Relaxed structures: Li2AuAgCd4

One point defect at a time was put into Li2AuAgCd4: Li-on-Ag antisite; Cd vacancy (next to 1 Ag, 1 Au and 6 Li). The perfect cell has 32 atoms. Its lattice was held, and the atoms relaxed.

Li2AuAgCd4 (R3m), relaxed in PBE (VASP):
{"group": "R3m", "cell": {"a": 4.741, "c": 23.323}, "sites": [["Ag", "3a", 0, 0, 0.5027], ["Au", "3a", 0, 0, 0.747], ["Cd", "3a", 0, 0, 0.1252], ["Cd", "3a", 0, 0, 0.3728], ["Cd", "3a", 0, 0, 0.6246], ["Cd", "3a", 0, 0, 0.8772], ["Li", "3a", 0, 0, 0.002], ["Li", "3a", 0, 0, 0.2485]]}

A neutral Li-on-Ag antisite in Li2AuAgCd4 (R3m), 32-atom cell, relaxed in PBE (VASP):
{"group": "R3m", "cell": {"a": 9.483, "c": 23.323}, "sites": [["Ag", "9b", 0.0084, 0.5042, 0.9922], ["Au", "3a", 0, 0, 0.7683], ["Au", "9b", 0.0164, 0.5082, 0.7476], ["Cd", "3a", 0, 0, 0.1354], ["Cd", "3a", 0, 0, 0.3775], ["Cd", "3a", 0, 0, 0.6292], ["Cd", "3a", 0, 0, 0.8905], ["Cd", "9b", 0.005, 0.5025, 0.8709], ["Cd", "9b", 0.0117, 0.5059, 0.6216], ["Cd", "9b", 0.0125, 0.5062, 0.1232], ["Cd", "9b", 0.016, 0.508, 0.3738], ["Li", "3a", 0, 0, 0.0143], ["Li", "3a", 0, 0, 0.256], ["Li", "3a", 0, 0, 0.5027], ["Li", "9b", 0.0118, 0.5059, 0.2493], ["Li", "9b", 0.0157, 0.5079, 0.4968]]}

A neutral Cd vacancy (next to 1 Ag, 1 Au and 6 Li) in Li2AuAgCd4 (R3m), 32-atom cell, relaxed in PBE (VASP):
{"group": "R3m", "cell": {"a": 9.483, "c": 23.323}, "sites": [["Ag", "3a", 0, 0, 0.9853], ["Ag", "9b", 0.1687, 0.3375, 0.3299], ["Au", "3a", 0, 0, 0.7641], ["Au", "9b", 0.0022, 0.5011, 0.7535], ["Cd", "3a", 0, 0, 0.1267], ["Cd", "3a", 0, 0, 0.3741], ["Cd", "3a", 0, 0, 0.6226], ["Cd", "9b", 0.001, 0.5005, 0.8751], ["Cd", "9b", 0.0043, 0.5022, 0.1249], ["Cd", "9b", 0.1672, 0.3344, 0.7083], ["Cd", "9b", 0.169, 0.3379, 0.9588], ["Li", "3a", 0, 0, 0.2507], ["Li", "3a", 0, 0, 0.4986], ["Li", "9b", 0.025, 0.5125, 0.4999], ["Li", "9b", 0.1742, 0.3484, 0.5837]]}
